Relaxed structures: V2MoS5Te

In V2MoS5Te, every Mo atom was replaced by Ti or Zr. Each began in the structure of V2MoS5Te, and the atoms and the lattice relaxed within its symmetry.

V2MoS5Te (P3m1), spin-polarized, relaxed in r2SCAN+D3(BJ):
{"group": "P3m1", "cell": {"a": 3.232, "c": 18.593}, "sites": [["Mo", "1a", 0, 0, 0.3313], ["S", "1a", 0, 0, 0.0874], ["S", "1a", 0, 0, 0.9302], ["S", "1b", "1/3", "2/3", 0.5743], ["S", "1c", "2/3", "1/3", 0.2488], ["S", "1c", "2/3", "1/3", 0.4136], ["Te", "1b", "1/3", "2/3", 0.7513], ["V", "1b", "1/3", "2/3", 0.0091], ["V", "1c", "2/3", "1/3", 0.6478]]}

V2MoS5Te (P3m1), spin-polarized, relaxed in r2SCAN+rVV10:
{"group": "P3m1", "cell": {"a": 3.238, "c": 18.731}, "sites": [["Mo", "1a", 0, 0, 0.3314], ["S", "1a", 0, 0, 0.0869], ["S", "1a", 0, 0, 0.9307], ["S", "1b", "1/3", "2/3", 0.5748], ["S", "1c", "2/3", "1/3", 0.2493], ["S", "1c", "2/3", "1/3", 0.4131], ["Te", "1b", "1/3", "2/3", 0.7507], ["V", "1b", "1/3", "2/3", 0.0091], ["V", "1c", "2/3", "1/3", 0.6479]]}

V2MoS5Te (P3m1), spin-polarized, relaxed in HSE06+D3(BJ):
{"group": "P3m1", "cell": {"a": 3.185, "c": 17.852}, "sites": [["Mo", "1a", 0, 0, 0.3314], ["S", "1a", 0, 0, 0.0889], ["S", "1a", 0, 0, 0.9266], ["S", "1b", "1/3", "2/3", 0.5725], ["S", "1c", "2/3", "1/3", 0.2458], ["S", "1c", "2/3", "1/3", 0.4166], ["Te", "1b", "1/3", "2/3", 0.7552], ["V", "1b", "1/3", "2/3", 0.008], ["V", "1c", "2/3", "1/3", 0.6489]]}

V2TiS5Te (P3m1), spin-polarized, relaxed in rVV10:
{"group": "P3m1", "cell": {"a": 3.339, "c": 18.475}, "sites": [["S", "1a", 0, 0, 0.0878], ["S", "1a", 0, 0, 0.9294], ["S", "1b", "1/3", "2/3", 0.5748], ["S", "1c", "2/3", "1/3", 0.2488], ["S", "1c", "2/3", "1/3", 0.4132], ["Te", "1b", "1/3", "2/3", 0.7524], ["Ti", "1a", 0, 0, 0.331], ["V", "1b", "1/3", "2/3", 0.0092], ["V", "1c", "2/3", "1/3", 0.6471]]}

V2TiS5Te (P3m1), spin-polarized, relaxed in r2SCAN+rVV10:
{"group": "P3m1", "cell": {"a": 3.305, "c": 18.539}, "sites": [["S", "1a", 0, 0, 0.0867], ["S", "1a", 0, 0, 0.9303], ["S", "1b", "1/3", "2/3", 0.5755], ["S", "1c", "2/3", "1/3", 0.2505], ["S", "1c", "2/3", "1/3", 0.4126], ["Te", "1b", "1/3", "2/3", 0.7502], ["Ti", "1a", 0, 0, 0.3316], ["V", "1b", "1/3", "2/3", 0.0089], ["V", "1c", "2/3", "1/3", 0.6476]]}

V2TiS5Te (P3m1), spin-polarized, relaxed in HSE06+D3(BJ):
{"group": "P3m1", "cell": {"a": 3.25, "c": 17.694}, "sites": [["S", "1a", 0, 0, 0.0879], ["S", "1a", 0, 0, 0.9259], ["S", "1b", "1/3", "2/3", 0.5731], ["S", "1c", "2/3", "1/3", 0.2473], ["S", "1c", "2/3", "1/3", 0.4159], ["Te", "1b", "1/3", "2/3", 0.7557], ["Ti", "1a", 0, 0, 0.3317], ["V", "1b", "1/3", "2/3", 0.0073], ["V", "1c", "2/3", "1/3", 0.649]]}

V2ZrS5Te (P3m1), spin-polarized, relaxed in rVV10:
{"group": "P3m1", "cell": {"a": 3.43, "c": 18.498}, "sites": [["S", "1a", 0, 0, 0.083], ["S", "1a", 0, 0, 0.9268], ["S", "1b", "1/3", "2/3", 0.5799], ["S", "1c", "2/3", "1/3", 0.2435], ["S", "1c", "2/3", "1/3", 0.4196], ["Te", "1b", "1/3", "2/3", 0.754], ["V", "1b", "1/3", "2/3", 0.0055], ["V", "1c", "2/3", "1/3", 0.6502], ["Zr", "1a", 0, 0, 0.3315]]}

V2ZrS5Te (P3m1), spin-polarized, relaxed in r2SCAN+rVV10:
{"group": "P3m1", "cell": {"a": 3.399, "c": 18.538}, "sites": [["S", "1a", 0, 0, 0.0811], ["S", "1a", 0, 0, 0.9269], ["S", "1b", "1/3", "2/3", 0.5812], ["S", "1c", "2/3", "1/3", 0.2452], ["S", "1c", "2/3", "1/3", 0.419], ["Te", "1b", "1/3", "2/3", 0.7526], ["V", "1b", "1/3", "2/3", 0.0045], ["V", "1c", "2/3", "1/3", 0.6513], ["Zr", "1a", 0, 0, 0.332]]}

V2ZrS5Te (P3m1), spin-polarized, relaxed in HSE06+D3(BJ):
{"group": "P3m1", "cell": {"a": 3.346, "c": 17.716}, "sites": [["S", "1a", 0, 0, 0.0826], ["S", "1a", 0, 0, 0.9231], ["S", "1b", "1/3", "2/3", 0.5792], ["S", "1c", "2/3", "1/3", 0.2415], ["S", "1c", "2/3", "1/3", 0.4227], ["Te", "1b", "1/3", "2/3", 0.757], ["V", "1b", "1/3", "2/3", 0.0034], ["V", "1c", "2/3", "1/3", 0.6524], ["Zr", "1a", 0, 0, 0.3321]]}

V2ZrS5Te (P3m1), held on the lattice of V2MoS5Te, spin-polarized, relaxed in r2SCAN+D3(BJ):
{"group": "P3m1", "cell": {"a": 3.232, "c": 18.595}, "sites": [["S", "1a", 0, 0, 0.0847], ["S", "1a", 0, 0, 0.9278], ["S", "1b", "1/3", "2/3", 0.5765], ["S", "1c", "2/3", "1/3", 0.2426], ["S", "1c", "2/3", "1/3", 0.4209], ["Te", "1b", "1/3", "2/3", 0.7532], ["V", "1b", "1/3", "2/3", 0.0066], ["V", "1c", "2/3", "1/3", 0.6498], ["Zr", "1a", 0, 0, 0.3318]]}

V2ZrS5Te (P3m1), held on the lattice of V2MoS5Te, spin-polarized, relaxed in rVV10:
{"group": "P3m1", "cell": {"a": 3.279, "c": 18.648}, "sites": [["S", "1a", 0, 0, 0.0851], ["S", "1a", 0, 0, 0.9271], ["S", "1b", "1/3", "2/3", 0.5764], ["S", "1c", "2/3", "1/3", 0.2418], ["S", "1c", "2/3", "1/3", 0.4214], ["Te", "1b", "1/3", "2/3", 0.7546], ["V", "1b", "1/3", "2/3", 0.0066], ["V", "1c", "2/3", "1/3", 0.6493], ["Zr", "1a", 0, 0, 0.3316]]}

V2ZrS5Te (P3m1), held on the lattice of V2MoS5Te, spin-polarized, relaxed in r2SCAN+rVV10:
{"group": "P3m1", "cell": {"a": 3.238, "c": 18.734}, "sites": [["S", "1a", 0, 0, 0.0843], ["S", "1a", 0, 0, 0.9283], ["S", "1b", "1/3", "2/3", 0.577], ["S", "1c", "2/3", "1/3", 0.2432], ["S", "1c", "2/3", "1/3", 0.4203], ["Te", "1b", "1/3", "2/3", 0.7526], ["V", "1b", "1/3", "2/3", 0.0066], ["V", "1c", "2/3", "1/3", 0.6498], ["Zr", "1a", 0, 0, 0.3318]]}

V2ZrS5Te (P3m1), held on the lattice of V2MoS5Te, spin-polarized, relaxed in HSE06+D3(BJ):
{"group": "P3m1", "cell": {"a": 3.187, "c": 17.832}, "sites": [["S", "1a", 0, 0, 0.0863], ["S", "1a", 0, 0, 0.9243], ["S", "1b", "1/3", "2/3", 0.5741], ["S", "1c", "2/3", "1/3", 0.2389], ["S", "1c", "2/3", "1/3", 0.4242], ["Te", "1b", "1/3", "2/3", 0.7577], ["V", "1b", "1/3", "2/3", 0.0057], ["V", "1c", "2/3", "1/3", 0.651], ["Zr", "1a", 0, 0, 0.3318]]}
